Relaxed structures: Mg5Rh4Pt

In Mg5Rh4Pt, one Pt atom in 4 was replaced by Zn or Pd. All runs used one cell of 40 atoms, in which the atoms and the lattice relaxed.

Mg5Rh4Pt (P4/mmm), relaxed in HSE06:
{"group": "P4/mmm", "cell": {"a": 3.091, "c": 15.493}, "sites": [["Mg", "1a", 0, 0, 0], ["Mg", "2g", 0, 0, 0.1981], ["Mg", "2g", 0, 0, 0.3949], ["Pt", "1d", 0.5, 0.5, 0.5], ["Rh", "2h", 0.5, 0.5, 0.099], ["Rh", "2h", 0.5, 0.5, 0.2974]]}

Mg5Rh4Pt (P4/mmm), relaxed in HSE12:
{"group": "P4/mmm", "cell": {"a": 3.085, "c": 15.464}, "sites": [["Mg", "1a", 0, 0, 0], ["Mg", "2g", 0, 0, 0.198], ["Mg", "2g", 0, 0, 0.3947], ["Pt", "1d", 0.5, 0.5, 0.5], ["Rh", "2h", 0.5, 0.5, 0.0988], ["Rh", "2h", 0.5, 0.5, 0.2973]]}

Zn substituting for Pt in Mg5Rh4Pt (P4/mmm), 1 in 4, relaxed in r2SCAN:
{"group": "I4/mmm", "cell": {"a": 6.229, "c": 30.784}, "sites": [["Mg", "8f", 0.25, 0.25, 0.25], ["Mg", "16m", 0.2444, 0.2444, 0.053], ["Mg", "16m", 0.2479, 0.2479, 0.3493], ["Pt", "2a", 0, 0, 0], ["Pt", "4c", 0, 0.5, 0], ["Rh", "4e", 0, 0, 0.1026], ["Rh", "4e", 0, 0, 0.2], ["Rh", "4e", 0, 0, 0.2995], ["Rh", "4e", 0, 0, 0.4021], ["Rh", "8g", 0, 0.5, 0.1008], ["Rh", "8g", 0, 0.5, 0.2002], ["Zn", "2b", 0, 0, 0.5]]}

Zn substituting for Pt in Mg5Rh4Pt (P4/mmm), 1 in 4, relaxed in PBEsol:
{"group": "I4/mmm", "cell": {"a": 6.216, "c": 30.686}, "sites": [["Mg", "8f", 0.25, 0.25, 0.25], ["Mg", "16m", 0.2445, 0.2445, 0.0529], ["Mg", "16m", 0.2478, 0.2478, 0.3493], ["Pt", "2a", 0, 0, 0], ["Pt", "4c", 0, 0.5, 0], ["Rh", "4e", 0, 0, 0.1027], ["Rh", "4e", 0, 0, 0.1999], ["Rh", "4e", 0, 0, 0.2994], ["Rh", "4e", 0, 0, 0.4021], ["Rh", "8g", 0, 0.5, 0.1007], ["Rh", "8g", 0, 0.5, 0.2002], ["Zn", "2b", 0, 0, 0.5]]}

Zn substituting for Pt in Mg5Rh4Pt (P4/mmm), 1 in 4, relaxed in HSE06:
{"group": "I4/mmm", "cell": {"a": 6.223, "c": 30.764}, "sites": [["Mg", "8f", 0.25, 0.25, 0.25], ["Mg", "16m", 0.2438, 0.2438, 0.0536], ["Mg", "16m", 0.2481, 0.2481, 0.3492], ["Pt", "2a", 0, 0, 0], ["Pt", "4c", 0, 0.5, 0], ["Rh", "4e", 0, 0, 0.1027], ["Rh", "4e", 0, 0, 0.2002], ["Rh", "4e", 0, 0, 0.2995], ["Rh", "4e", 0, 0, 0.4021], ["Rh", "8g", 0, 0.5, 0.1008], ["Rh", "8g", 0, 0.5, 0.2003], ["Zn", "2b", 0, 0, 0.5]]}

Pd substituting for Pt in Mg5Rh4Pt (P4/mmm), 1 in 4, relaxed in r2SCAN:
{"group": "I4/mmm", "cell": {"a": 6.196, "c": 30.996}, "sites": [["Mg", "8f", 0.25, 0.25, 0.25], ["Mg", "16m", 0.2496, 0.2496, 0.0522], ["Mg", "16m", 0.25, 0.25, 0.3491], ["Pd", "2b", 0, 0, 0.5], ["Pt", "2a", 0, 0, 0], ["Pt", "4c", 0, 0.5, 0], ["Rh", "4e", 0, 0, 0.1013], ["Rh", "4e", 0, 0, 0.2004], ["Rh", "4e", 0, 0, 0.2995], ["Rh", "4e", 0, 0, 0.3988], ["Rh", "8g", 0, 0.5, 0.101], ["Rh", "8g", 0, 0.5, 0.2004]]}

Pd substituting for Pt in Mg5Rh4Pt (P4/mmm), 1 in 4, relaxed in PBEsol:
{"group": "I4/mmm", "cell": {"a": 6.181, "c": 30.91}, "sites": [["Mg", "8f", 0.25, 0.25, 0.25], ["Mg", "16m", 0.2498, 0.2498, 0.0522], ["Mg", "16m", 0.25, 0.25, 0.1508], ["Pd", "2b", 0, 0, 0.5], ["Pt", "2a", 0, 0, 0], ["Pt", "4c", 0, 0.5, 0], ["Rh", "4e", 0, 0, 0.1012], ["Rh", "4e", 0, 0, 0.2004], ["Rh", "4e", 0, 0, 0.2995], ["Rh", "4e", 0, 0, 0.3988], ["Rh", "8g", 0, 0.5, 0.101], ["Rh", "8g", 0, 0.5, 0.2004]]}

Pd substituting for Pt in Mg5Rh4Pt (P4/mmm), 1 in 4, relaxed in HSE06:
{"group": "I4/mmm", "cell": {"a": 6.188, "c": 30.965}, "sites": [["Mg", "8f", 0.25, 0.25, 0.25], ["Mg", "16m", 0.2497, 0.2497, 0.0526], ["Mg", "16m", 0.25, 0.25, 0.151], ["Pd", "2b", 0, 0, 0.5], ["Pt", "2a", 0, 0, 0], ["Pt", "4c", 0, 0.5, 0], ["Rh", "4e", 0, 0, 0.1014], ["Rh", "4e", 0, 0, 0.2005], ["Rh", "4e", 0, 0, 0.2993], ["Rh", "4e", 0, 0, 0.3986], ["Rh", "8g", 0, 0.5, 0.1012], ["Rh", "8g", 0, 0.5, 0.2005]]}

Pd substituting for Pt in Mg5Rh4Pt (P4/mmm), 1 in 4, relaxed in HSE12:
{"group": "I4/mmm", "cell": {"a": 6.176, "c": 30.904}, "sites": [["Mg", "8f", 0.25, 0.25, 0.25], ["Mg", "16m", 0.2497, 0.2497, 0.0528], ["Mg", "16m", 0.25, 0.25, 0.151], ["Pd", "2b", 0, 0, 0.5], ["Pt", "2a", 0, 0, 0], ["Pt", "4c", 0, 0.5, 0], ["Rh", "4e", 0, 0, 0.1015], ["Rh", "4e", 0, 0, 0.2006], ["Rh", "4e", 0, 0, 0.2993], ["Rh", "4e", 0, 0, 0.3986], ["Rh", "8g", 0, 0.5, 0.1012], ["Rh", "8g", 0, 0.5, 0.2006]]}
